Relaxed structures: CoSn2

In CoSn2, a fraction x of the Sn atoms was replaced by Ga. Every composition used one cell of 6 atoms with 4 of these sites, and the atoms and the lattice relaxed.

CoSn2 (I4/mcm), relaxed in BEEF-vdW (VASP):
{"group": "I4/mcm", "cell": {"a": 6.406, "c": 5.512}, "sites": [["Co", "4a", 0, 0, 0.25], ["Sn", "8h", 0.1661, 0.3339, 0.5]]}

Co2GaSn3 (Fmm2), relaxed in PBEsol (GPAW):
{"group": "Fmm2", "cell": {"a": 5.263, "b": 8.763, "c": 8.713}, "sites": [["Co", "8b", 0.25, 0.25, 0.2475], ["Ga", "4a", 0, 0, 0.171], ["Sn", "4a", 0, 0, 0.8349], ["Sn", "8c", 0, 0.1658, 0.4995]]}

Co2GaSn3 (Fmm2), relaxed in BEEF-vdW (VASP):
{"group": "Fmm2", "cell": {"a": 5.371, "b": 8.94, "c": 8.899}, "sites": [["Co", "8b", 0.25, 0.25, 0.2472], ["Ga", "4a", 0, 0, 0.1719], ["Sn", "4a", 0, 0, 0.835], ["Sn", "8c", 0, 0.1659, 0.4994]]}

CoGaSn (Ima2), relaxed in PBEsol (GPAW):
{"group": "Ima2", "cell": {"a": 5.167, "b": 6.054, "c": 6.046}, "sites": [["Co", "4a", 0, 0, 0.2427], ["Ga", "4b", 0.25, 0.6732, 0.4226], ["Sn", "4b", 0.25, 0.1631, 0.5848]]}

CoGaSn (Ima2), relaxed in BEEF-vdW (VASP):
{"group": "Ima2", "cell": {"a": 5.284, "b": 6.168, "c": 6.151}, "sites": [["Co", "4a", 0, 0, 0.2415], ["Ga", "4b", 0.25, 0.6749, 0.4239], ["Sn", "4b", 0.25, 0.1629, 0.5846]]}

Co2Ga3Sn (Fmm2), relaxed in PBEsol (GPAW):
{"group": "Fmm2", "cell": {"a": 5.181, "b": 8.586, "c": 8.16}, "sites": [["Co", "8b", 0.25, 0.25, 0.2474], ["Ga", "4a", 0, 0, 0.6768], ["Ga", "8c", 0, 0.1999, 0.9995], ["Sn", "4a", 0, 0, 0.3295]]}

Co2Ga3Sn (Fmm2), relaxed in BEEF-vdW (VASP):
{"group": "Fmm2", "cell": {"a": 5.277, "b": 8.782, "c": 8.276}, "sites": [["Co", "8b", 0.25, 0.25, 0.2472], ["Ga", "4a", 0, 0, 0.6773], ["Ga", "8c", 0, 0.2015, 0.9993], ["Sn", "4a", 0, 0, 0.3296]]}

CoGa2 (P4/mmm), relaxed in r2SCAN (VASP):
{"group": "P4/mmm", "cell": {"a": 4.082, "c": 2.626}, "sites": [["Co", "1b", 0, 0, 0.5], ["Ga", "2f", 0, 0.5, 0]]}

CoGa2 (P4/mmm), relaxed in PBEsol (GPAW):
{"group": "P4/mmm", "cell": {"a": 4.088, "c": 2.636}, "sites": [["Co", "1b", 0, 0, 0.5], ["Ga", "2f", 0, 0.5, 0]]}

CoGa2 (P4/mmm), relaxed in BEEF-vdW (VASP):
{"group": "P4/mmm", "cell": {"a": 4.153, "c": 2.669}, "sites": [["Co", "1b", 0, 0, 0.5], ["Ga", "2f", 0, 0.5, 0]]}
